Relaxed structures: Ag2SnSb

One point defect at a time was put into Ag2SnSb: Sn-on-Ag antisite (site 1 of 2); Ag vacancy (site 2 of 2); Sn vacancy. The perfect cell has 32 atoms. Its lattice was held, and the atoms relaxed.

Ag2SnSb (P21/m), relaxed in r2SCAN:
{"group": "P2_1/m", "cell": {"a": 6.254, "b": 3.432, "c": 8.585, "beta": 103.6}, "sites": [["Ag", "2e", 0.1917, 0.25, 0.5054], ["Ag", "2e", 0.3115, 0.75, 0.9954], ["Sb", "2e", 0.0169, 0.75, 0.221], ["Sn", "2e", 0.4862, 0.25, 0.2837]]}

Ag2SnSb (P21/m), relaxed in PBEsol:
{"group": "P2_1/m", "cell": {"a": 6.326, "b": 3.301, "c": 8.402, "beta": 101.69}, "sites": [["Ag", "2e", 0.1848, 0.25, 0.4983], ["Ag", "2e", 0.3163, 0.75, 0.0032], ["Sb", "2e", 0.0043, 0.75, 0.2124], ["Sn", "2e", 0.4993, 0.25, 0.292]]}

A neutral Sn-on-Ag antisite (site 1 of 2) in Ag2SnSb (P21/m), 32-atom cell, relaxed in r2SCAN:
32
Lattice="6.8081 6.233 1.0154 6.846 -6.2609 0.4068 0.8514 4.6369 -8.083" pbc="T T T"
Ag 3.28 6.608 -7.694
Ag 6.955 0.354 -7.618
Sb 4.965 4.975 -5.886
Sb 8.343 -1.485 -5.594
Sn 3.094 1.995 -5.565
Sn 6.412 2.12 -5.355
Sb 8.336 4.765 -5.4
Sb 11.736 4.961 -5.181
Sn 10.199 2.112 -4.961
Sn 6.642 8.235 -4.889
Ag 4.66 0.414 -3.748
Ag 6.191 -2.062 -3.626
Ag 3.196 4.191 -3.631
Sn 8.108 0.517 -3.297
Ag 6.258 4.244 -3.321
Ag 8.096 6.553 -3.058
Ag 11.575 0.4 -3.028
Ag 9.939 4.237 -2.938
Sn 7.945 -3.562 -1.815
Sn 4.576 2.503 -1.689
Sb 2.695 -0.208 -1.57
Sn 7.92 2.868 -1.445
Sb 6.014 -0.402 -1.2
Sn 11.242 2.489 -0.995
Sb 6.201 6.032 -0.898
Sb 9.722 -0.41 -0.813
Ag 4.065 -2.013 0.305
Ag 7.691 -1.938 0.658
Ag 6.154 1.855 0.732
Ag 9.195 1.849 1.049
Ag 7.668 4.301 1.007
Ag 11.312 -2.028 1.06

A neutral Sn-on-Ag antisite (site 1 of 2) in Ag2SnSb (P21/m), 32-atom cell, relaxed in PBEsol:
32
Lattice="6.5603 6.3104 0.8638 6.5719 -6.3372 0.504 0.8482 4.855 -8.0487" pbc="T T T"
Ag 4.789 2.814 -7.678
Ag 8.232 2.813 -7.292
Ag 8.227 9.149 -7.116
Ag 11.681 2.8 -6.96
Sb 4.742 5.146 -5.893
Sb 8.066 -1.263 -5.775
Sb 8.057 5.106 -5.562
Sn 3.031 2.103 -5.447
Sn 6.223 2.218 -5.238
Sb 11.368 5.132 -5.203
Sn 9.773 2.211 -4.868
Sn 6.367 8.42 -4.919
Ag 2.899 4.401 -3.703
Ag 4.542 0.421 -3.648
Ag 6.158 -1.93 -3.544
Ag 6.146 4.418 -3.409
Sn 7.808 0.518 -3.263
Ag 9.48 4.411 -3.062
Ag 7.806 6.721 -3.119
Ag 11.083 0.407 -2.967
Sn 4.388 2.678 -1.896
Sn 7.64 -3.608 -1.728
Sb 2.637 -0.241 -1.501
Sn 7.629 2.912 -1.5
Sn 10.881 2.665 -1.22
Sb 5.823 -0.403 -1.036
Sb 5.93 6.076 -0.978
Sb 9.288 -0.41 -0.675
Ag 2.484 2.021 0.288
Ag 5.732 -4.31 0.446
Ag 5.798 1.93 0.619
Ag 8.98 1.923 0.951

A neutral Ag vacancy (site 2 of 2) in Ag2SnSb (P21/m), 32-atom cell, relaxed in r2SCAN:
31
Lattice="6.8081 6.233 1.0154 6.846 -6.2609 0.4068 0.8514 4.6369 -8.083" pbc="T T T"
Ag 3.538 6.545 -7.654
Ag 6.676 6.539 -7.327
Sb 8.249 -1.306 -5.83
Sn 3.281 2.142 -5.703
Sb 4.911 4.801 -5.642
Sb 8.466 4.94 -5.501
Sn 6.507 2.136 -5.367
Sb 11.751 4.82 -5.062
Sn 6.584 8.217 -4.881
Sn 9.976 1.963 -4.834
Ag 4.707 0.413 -3.771
Ag 2.706 4.282 -3.687
Ag 6.461 -2.045 -3.555
Ag 7.853 0.453 -3.403
Ag 6.663 4.274 -3.275
Ag 11.526 0.256 -2.989
Ag 8.361 6.699 -3.043
Ag 9.744 4.195 -2.906
Sn 4.513 2.703 -1.867
Sn 7.927 -3.764 -1.617
Sb 2.923 -0.305 -1.499
Sn 7.903 2.483 -1.313
Sb 5.981 -0.311 -1.181
Sn 11.341 2.51 -1.166
Sb 6.216 5.959 -0.966
Sb 9.52 -0.295 -0.928
Ag 5.776 -4.218 0.392
Ag 7.686 -1.983 0.686
Ag 11.105 -1.932 1.016
Ag 7.672 4.264 0.991
Ag 9.592 2.021 1.096

A neutral Ag vacancy (site 2 of 2) in Ag2SnSb (P21/m), 32-atom cell, relaxed in PBEsol:
31
Lattice="6.5603 6.3104 0.8638 6.5719 -6.3372 0.504 0.8482 4.855 -8.0487" pbc="T T T"
Ag 3.425 6.791 -7.724
Ag 6.475 6.785 -7.406
Ag 8.286 2.832 -7.288
Ag 8.174 9.157 -7.119
Ag 11.515 2.849 -6.944
Sb 8.01 -1.144 -5.767
Sb 4.757 4.994 -5.747
Sn 3.136 2.209 -5.608
Sb 8.113 5.179 -5.576
Sn 6.304 2.202 -5.278
Sb 11.338 5.12 -5.2
Sn 6.341 8.364 -4.899
Sn 9.618 2.033 -4.738
Ag 4.532 0.478 -3.671
Ag 2.672 4.435 -3.736
Ag 6.189 -1.929 -3.569
Ag 6.381 4.428 -3.35
Ag 7.617 0.491 -3.309
Ag 9.44 4.388 -3.05
Ag 7.999 6.814 -3.088
Ag 11.092 0.302 -2.939
Sn 4.355 2.803 -1.931
Sn 7.628 -3.652 -1.625
Sb 2.719 -0.332 -1.455
Sn 7.624 2.672 -1.445
Sn 10.926 2.665 -1.295
Sb 5.845 -0.339 -1.13
Sb 5.946 6.016 -0.978
Sb 9.187 -0.315 -0.821
Ag 5.606 -4.249 0.395
Ag 9.184 2.068 0.948

A neutral Sn vacancy in Ag2SnSb (P21/m), 32-atom cell, relaxed in r2SCAN:
31
Lattice="6.8081 6.233 1.0154 6.846 -6.2609 0.4068 0.8514 4.6369 -8.083" pbc="T T T"
Ag 5.124 2.639 -7.729
Ag 3.323 6.532 -7.717
Ag 7.009 0.377 -7.633
Ag 6.899 6.525 -7.345
Ag 11.95 2.635 -7.011
Ag 10.058 6.617 -7.009
Sb 4.93 4.919 -5.827
Sb 8.442 -1.44 -5.638
Sn 3.099 2.001 -5.613
Sb 8.237 4.808 -5.353
Sn 6.666 1.993 -5.241
Sb 11.765 5.05 -5.185
Sn 6.531 8.333 -4.888
Sn 10.03 2.079 -4.83
Ag 4.704 0.425 -3.741
Ag 6.249 -2.003 -3.638
Ag 3.14 4.199 -3.564
Ag 8.191 0.312 -3.339
Ag 6.212 4.193 -3.244
Ag 8.017 6.559 -3.051
Ag 11.528 0.413 -3.007
Ag 9.969 4.236 -2.945
Sn 7.844 -3.61 -1.814
Sn 4.494 2.445 -1.683
Sb 2.758 -0.428 -1.621
Sn 8.025 2.636 -1.489
Sb 6.168 -0.435 -1.266
Sb 6.06 6.113 -0.903
Sb 9.66 -0.142 -0.834
Ag 7.843 -1.92 0.654
Ag 7.524 4.328 0.927

A neutral Sn vacancy in Ag2SnSb (P21/m), 32-atom cell, relaxed in PBEsol:
31
Lattice="6.5603 6.3104 0.8638 6.5719 -6.3372 0.504 0.8482 4.855 -8.0487" pbc="T T T"
Ag 4.948 2.843 -7.622
Ag 8.304 2.876 -7.324
Ag 8.163 9.2 -7.158
Ag 11.517 2.832 -6.969
Sb 4.774 5.203 -5.901
Sb 8.077 -1.236 -5.658
Sn 3.041 2.109 -5.483
Sb 8.025 5.088 -5.483
Sb 11.342 5.18 -5.24
Sn 6.371 2.102 -5.136
Sn 6.334 8.453 -4.947
Sn 9.635 2.122 -4.783
Ag 2.961 4.384 -3.688
Ag 6.047 -1.949 -3.569
Ag 4.528 0.437 -3.639
Ag 6.088 4.377 -3.362
Ag 7.83 0.37 -3.284
Ag 7.785 6.694 -3.108
Ag 11.095 0.447 -2.958
Ag 9.578 4.368 -3.021
Sn 7.522 -3.588 -1.773
Sn 4.345 2.661 -1.835
Sn 7.759 2.736 -1.568
Sb 2.654 -0.382 -1.513
Sb 5.921 -0.388 -1.173
Sb 5.872 6.139 -0.973
Sb 9.259 -0.191 -0.801
Ag 2.405 1.97 0.258
Ag 5.823 -4.298 0.458
Ag 5.81 1.963 0.612
Ag 8.959 2.019 0.965
